Crystal record: HfZr3Ir4Sb4 (P-42m)

HfZr3Ir4Sb4 was built from HfIrSb (F-43m) by rearranging the Sb and Hf atoms into a pattern of space group P-42m, then replacing 75% of the Hf by Zr in an ordered pattern.

We optimised the atoms and lattice with plane-wave r2SCAN in our DFT code, keeping the symmetry. For comparison we relaxed it with the hybrid HSE06 (our DFT code) and PBEsol (our DFT code).

Computing times, on virtual CPUs of a shared AMD EPYC server
Method | k-points | One run
r2SCAN (our DFT code) | 5×5×6 | 2 min on 1 CPU
PBEsol (our DFT code) | 5×5×6 | 73 s on 1 CPU
LAK (VASP) | 5×5×6 | not given
HSE06 (our DFT code) | 5×5×6 | 62 s on 8 CPUs
HSE12s+SOC (our DFT code) | 5×5×6 | 6.6 min on 16 CPUs
One run is the wall time to compute the 12-atom cell from scratch, at fixed geometry with those k-points, plus any analysis of its bands, orbitals and charges, which differs between methods.

HSE06 tends to make a metal's bands too wide and its moments too large, so a GGA is often nearer to measurement. The density of states is a broadened average over interpolated bands, and can be 20% or more from the value at the Fermi level itself.

{"space_group": "P-42m (No. 111)", "abc_angstrom": [6.437, 6.437, 6.251], "angles": [90, 90, 90], "sites": [["Sb", "1b", 0.5, 0.5, 0.5], ["Sb", "2e", 0, 0.5, 0], ["Hf", "1c", 0, 0, 0.5], ["Sb", "1a", 0, 0, 0], ["Zr", "2f", 0, 0.5, 0.5], ["Zr", "1d", 0.5, 0.5, 0], ["Ir", "4n", 0.2451, 0.2451, 0.7434]]}

Property | Method and value
Formation energy (eV/atom) | r2SCAN gives −0.799, HSE06 gives −0.889, PBEsol gives −0.671
Volume per atom (Å³) | r2SCAN gives 21.59, HSE06 gives 21.30, PBEsol gives 21.21
Bulk modulus (GPa) | r2SCAN gives 151, PBEsol gives 152
Density of states within 0.4 eV of E_F (states/eV per atom) | r2SCAN gives 0.24, HSE06 gives 0.12, PBEsol gives 0.32
Shear modulus (GPa) | r2SCAN gives 67, PBEsol gives 64
Debye temperature from elasticity (K) | r2SCAN gives 297, PBEsol gives 288

It has no band gap in r2SCAN. It has none in HSE06 or HSE12s+SOC either.

At 0 K, PBEsol finds no imaginary vibration at the zone centre. Its r2SCAN energy of mixing from HfIrSb and ZrIrSb in the P-42m structure is −15 meV/atom.